Relaxed structures: BaNiO3

Films of BaNiO3 with (11-20) faces were cut to different thicknesses. Each has the bulk's composition, and bare surfaces. The in-plane lattice was held at the bulk's, and all atoms relaxed.

The (11-20) surface of BaNiO3 (P63mc), 5.6 Å film, relaxed in PBEsol:
20
Lattice="9.6773 0 0 0 4.7919 0 0 0 18.2758" pbc="T T F"
O 5.522 2.354 6.764
O 4.156 4.75 6.764
Ba 7.845 2.353 7.811
Ba 1.833 4.749 7.811
Ni 4.839 1.156 7.945
O 3.391 2.354 7.945
Ni 4.839 3.552 7.945
O 6.287 4.75 7.945
O 0.746 2.354 9.015
O 8.931 4.75 9.015
O 5.585 2.354 9.261
O 4.092 4.75 9.261
Ni 0 1.156 10.331
O 8.229 2.354 10.331
Ni 0 3.552 10.331
O 1.448 4.75 10.331
Ba 3.006 2.353 10.465
Ba 6.671 4.749 10.465
O 0.683 2.354 11.512
O 8.994 4.75 11.512

The (11-20) surface of BaNiO3 (P63mc), 5.6 Å film, relaxed in r2SCAN:
20
Lattice="9.7852 0 0 0 4.7789 0 0 0 18.2758" pbc="T T F"
O 5.58 2.348 6.76
O 4.205 4.737 6.76
Ba 7.93 2.348 7.784
Ba 1.855 4.737 7.784
Ni 4.893 1.153 7.943
O 3.445 2.348 7.945
Ni 4.893 3.542 7.943
O 6.34 4.737 7.945
O 0.746 2.348 9.02
O 9.039 4.737 9.02
O 5.639 2.348 9.255
O 4.146 4.737 9.255
Ni 0 1.153 10.333
O 8.338 2.348 10.331
Ni 0 3.542 10.333
O 1.447 4.737 10.331
Ba 3.037 2.348 10.492
Ba 6.748 4.737 10.492
O 0.688 2.348 11.515
O 9.098 4.737 11.515

The (11-20) surface of BaNiO3 (P63mc), 8.4 Å film, relaxed in PBEsol:
30
Lattice="9.6773 0 0 0 4.7919 0 0 0 21.0694" pbc="T T F"
O 4.129 0.109 6.584
O 5.548 2.505 6.584
O 6.297 0.115 7.784
Ni 4.834 1.309 7.751
O 3.38 2.511 7.784
Ni 4.844 3.705 7.751
Ba 1.897 0.002 7.869
Ba 7.781 2.398 7.869
O 4.098 0.112 9.051
O 5.58 2.508 9.051
O 0.701 2.012 9.274
O 8.976 4.408 9.274
Ni 9.67 0.819 10.535
O 8.245 2.018 10.535
Ba 3.33 2.395 10.535
Ni 0.007 3.215 10.535
O 1.432 4.413 10.535
Ba 6.348 4.791 10.535
O 0.701 2.012 11.795
O 8.976 4.408 11.795
O 4.098 0.112 12.018
O 5.58 2.508 12.018
Ba 1.897 0.002 13.2
Ba 7.781 2.398 13.2
O 6.297 0.115 13.285
Ni 4.834 1.309 13.319
O 3.38 2.511 13.285
Ni 4.844 3.705 13.319
O 4.129 0.109 14.485
O 5.548 2.505 14.485

The (11-20) surface of BaNiO3 (P63mc), 8.4 Å film, relaxed in r2SCAN:
30
Lattice="9.7852 0 0 0 4.7789 0 0 0 21.0694" pbc="T T F"
O 4.177 0.031 6.556
O 5.608 2.42 6.556
Ni 4.891 1.226 7.722
Ni 4.894 3.615 7.722
Ba 1.917 0 7.839
O 6.352 0.032 7.757
O 3.433 2.422 7.757
Ba 7.868 2.39 7.839
O 4.149 0.032 9.022
O 5.636 2.422 9.022
O 0.704 2.168 9.272
O 9.081 4.558 9.272
Ni 9.782 0.977 10.535
O 8.35 2.171 10.535
Ba 3.362 2.388 10.535
Ni 0.004 3.366 10.535
O 1.435 4.56 10.535
Ba 6.423 4.777 10.535
O 0.704 2.168 11.797
O 9.081 4.558 11.797
O 4.149 0.032 12.047
O 5.636 2.422 12.047
Ba 1.917 0 13.23
Ba 7.868 2.39 13.23
O 6.352 0.032 13.312
Ni 4.891 1.226 13.347
O 3.433 2.422 13.312
Ni 4.894 3.615 13.347
O 4.177 0.031 14.513
O 5.608 2.42 14.513

The (11-20) surface of BaNiO3 (P63mc), 11.2 Å film, relaxed in PBEsol:
40
Lattice="9.6773 0 0 0 4.7919 0 0 0 23.8629" pbc="T T F"
O 4.149 0.195 6.662
O 5.528 2.591 6.662
Ba 1.894 0.023 7.834
Ni 4.832 1.394 7.841
Ba 7.783 2.419 7.834
Ni 4.846 3.79 7.841
O 6.29 0.201 7.876
O 3.387 2.597 7.876
O 4.092 0.199 9.14
O 0.709 2.084 9.139
O 5.585 2.595 9.14
O 8.969 4.479 9.139
Ni 9.674 0.889 10.395
O 8.246 2.083 10.417
Ni 0.003 3.285 10.395
O 1.432 4.478 10.417
Ba 6.398 0.015 10.589
Ba 3.28 2.411 10.589
O 0.708 2.082 11.635
O 8.969 4.478 11.635
O 5.547 2.082 12.228
O 4.131 4.478 12.228
Ba 1.559 0.015 13.273
Ba 8.118 2.411 13.273
O 3.407 2.083 13.446
O 6.27 4.478 13.446
Ni 4.835 0.889 13.468
Ni 4.842 3.285 13.468
O 8.931 0.199 14.723
O 5.547 2.084 14.724
O 0.746 2.595 14.723
O 4.13 4.479 14.724
Ba 6.733 0.023 16.029
O 1.451 0.201 15.987
Ni 9.67 1.394 16.021
Ba 2.945 2.419 16.029
O 8.226 2.597 15.987
Ni 0.007 3.79 16.021
O 8.988 0.195 17.201
O 0.69 2.591 17.201

The (11-20) surface of BaNiO3 (P63mc), 11.2 Å film, relaxed in r2SCAN:
40
Lattice="9.7852 0 0 0 4.7789 0 0 0 23.8629" pbc="T T F"
O 4.196 0.058 6.617
O 5.589 2.447 6.617
Ba 1.915 0.001 7.791
O 6.346 0.059 7.83
Ni 4.89 1.253 7.795
O 3.439 2.449 7.83
Ba 7.87 2.391 7.791
Ni 4.895 3.642 7.795
O 4.146 0.06 9.094
O 0.711 2.227 9.124
O 5.64 2.449 9.094
O 9.074 4.616 9.124
Ni 9.784 1.034 10.384
O 8.351 2.226 10.407
Ni 0.002 3.423 10.384
O 1.434 4.615 10.407
Ba 3.316 2.386 10.573
Ba 6.469 4.776 10.573
O 0.711 2.226 11.625
O 9.074 4.615 11.625
O 5.604 2.226 12.238
O 4.181 4.615 12.238
Ba 8.209 2.386 13.29
Ba 1.577 4.776 13.29
Ni 4.891 1.034 13.479
O 3.458 2.226 13.456
Ni 4.894 3.423 13.479
O 6.327 4.615 13.456
O 5.604 2.227 14.739
O 4.182 4.616 14.739
O 9.038 0.06 14.768
O 0.747 2.449 14.768
O 1.453 0.059 16.033
O 8.332 2.449 16.033
Ba 6.808 0.001 16.072
Ni 9.783 1.253 16.068
Ba 2.977 2.391 16.072
Ni 0.002 3.642 16.068
O 9.089 0.058 17.246
O 0.696 2.447 17.246
